Hexagonal Hf3Si3N8 from first principles

Hf3Si3N8 was derived from Ge3Si3N8 (P-6; itself made from Ge3N4 by substitution) by replacing Ge by Hf.

Structure relaxed by PBEsol in the program VASP. Also run on that structure: the hybrid HSE03 (VASP). Relaxed separately: the machine-learned potential PET-OMAD-S+D3(BJ).

Computing times, on virtual CPUs of a shared server
Method | k-points | One run
PBEsol (VASP) | 4×4×8 | 2.5 min on 1 CPU
r2SCAN (VASP) | 4×4×8 | 6.9 min on 1 CPU
HSE03 (VASP) | 2×2×5 | 7.8 min on 4 CPUs
PET-OMAD-S+D3(BJ) | n/a | under 1 s on 1 CPU
One run is the wall time to compute the 14-atom cell from scratch, at fixed geometry with those k-points, plus any analysis of its bands, orbitals and charges, which differs between methods.

A machine-learned potential finds that this structure, once disturbed, distorts and gains at least 137 meV per atom.

Property | Method and value
Band gap (eV) | PBEsol gives 2.28, HSE03 gives 3.28
Formation energy (eV/atom) | PBEsol gives −1.279, PET-OMAD-S+D3(BJ) gives −1.310
Volume per atom (Å³) | PBEsol gives 13.37, PET-OMAD-S+D3(BJ) gives 13.15
Bulk modulus (GPa) | PET-OMAD-S+D3(BJ) gives 137

In PBEsol the gap is nearly direct; the valence edge is mainly N p.

At 0 K, PET-OMAD-S+D3(BJ) finds it unstable, with imaginary vibration at the zone centre (down to 124i cm⁻¹).

The crystal is hexagonal (P-6). Its primitive cell in fractional coordinates:
a, b, c = 8.297, 8.297, 3.14 Å; α, β, γ = 90°, 90°, 120°
N 0.3333 0.6667 0.5
N 0.6667 0.3333 0
N 0.6879 0.6374 0.5
N 0.9917 0.6883 0
N 0.6966 0.0083 0
N 0.3626 0.0505 0.5
N 0.3117 0.3034 0
N 0.9495 0.3121 0.5
Si 0.7502 0.5731 0
Si 0.8229 0.2498 0
Si 0.4269 0.1771 0
Hf 0.6087 0.8388 0.5
Hf 0.1612 0.7699 0.5
Hf 0.2301 0.3913 0.5